Relaxed structures: Co3Si2

In Co3Si2, a fraction x of the Si atoms was replaced by Ge. Every composition used one cell of 10 atoms with 4 of these sites, and the atoms and the lattice relaxed.

Co3Si2 (C2/m), relaxed in r2SCAN (VASP):
{"group": "C2/m", "cell": {"a": 6.468, "b": 3.737, "c": 4.657, "beta": 90.0}, "sites": [["Co", "2a", 0, 0, 0], ["Co", "4i", 0.1668, 0.5, 0.3297], ["Si", "4i", 0.1667, 0.5, 0.8133]]}

Co3Si2 (C2/m), relaxed in PBEsol (VASP):
{"group": "C2/m", "cell": {"a": 6.462, "b": 3.732, "c": 4.659, "beta": 90.01}, "sites": [["Co", "2a", 0, 0, 0], ["Co", "4i", 0.1667, 0.5, 0.6701], ["Si", "4i", 0.1667, 0.5, 0.1871]]}

Co6Si3Ge (Cm), relaxed in PBEsol (VASP):
{"group": "Cm", "cell": {"a": 11.446, "b": 3.759, "c": 6.517, "beta": 124.65}, "sites": [["Co", "2a", 0.0018, 0.5, 0.5], ["Co", "2a", 0.0041, 0, 0.0062], ["Co", "2a", 0.1598, 0, 0.493], ["Co", "2a", 0.1659, 0.5, 0.9992], ["Co", "2a", 0.3346, 0.5, 0.4943], ["Co", "2a", 0.3353, 0, 0.0085], ["Ge", "2a", 0.4018, 0, 0.7364], ["Si", "2a", 0.0947, 0.5, 0.2618], ["Si", "2a", 0.0958, 0, 0.762], ["Si", "2a", 0.4063, 0.5, 0.2384]]}

Co3SiGe (Cm), relaxed in r2SCAN (VASP):
{"group": "Cm", "cell": {"a": 6.57, "b": 3.796, "c": 4.76, "beta": 90.0}, "sites": [["Co", "2a", 0, 0, 0.9887], ["Co", "2a", 0.1668, 0.5, 0.6781], ["Co", "2a", 0.3332, 0, 0.3309], ["Ge", "2a", 0.1667, 0.5, 0.1964], ["Si", "2a", 0.3333, 0, 0.8058]]}

Co3SiGe (Cm), relaxed in PBEsol (VASP):
{"group": "Cm", "cell": {"a": 6.56, "b": 3.789, "c": 4.758, "beta": 90.01}, "sites": [["Co", "2a", 0, 0, 0.988], ["Co", "2a", 0.1667, 0.5, 0.678], ["Co", "2a", 0.3333, 0, 0.3316], ["Ge", "2a", 0.1667, 0.5, 0.1961], ["Si", "2a", 0.3333, 0, 0.8063]]}

Co6SiGe3 (Cm), relaxed in PBEsol (VASP):
{"group": "Cm", "cell": {"a": 11.651, "b": 3.817, "c": 6.618, "beta": 124.56}, "sites": [["Co", "2a", 0.1588, 0.5, 0.9922], ["Co", "2a", 0.1677, 0, 0.501], ["Co", "2a", 0.3392, 0, 0.9987], ["Co", "2a", 0.3394, 0.5, 0.5129], ["Co", "2a", 0.4962, 0.5, 0.9942], ["Co", "2a", 0.4976, 0, 0.4998], ["Ge", "2a", 0.0992, 0, 0.765], ["Ge", "2a", 0.0996, 0.5, 0.2672], ["Ge", "2a", 0.3984, 0.5, 0.233], ["Si", "2a", 0.4039, 0, 0.7361]]}

Co3Ge2 (C2/m), relaxed in r2SCAN (VASP):
{"group": "C2/m", "cell": {"a": 6.678, "b": 3.857, "c": 4.847, "beta": 90.0}, "sites": [["Co", "2a", 0, 0, 0], ["Co", "4i", 0.1668, 0.5, 0.6786], ["Ge", "4i", 0.1666, 0.5, 0.2024]]}

Co3Ge2 (C2/m), relaxed in PBEsol (VASP):
{"group": "C2/m", "cell": {"a": 6.666, "b": 3.85, "c": 4.835, "beta": 90.02}, "sites": [["Co", "2a", 0, 0, 0], ["Co", "4i", 0.1667, 0.5, 0.6782], ["Ge", "4i", 0.1667, 0.5, 0.2011]]}
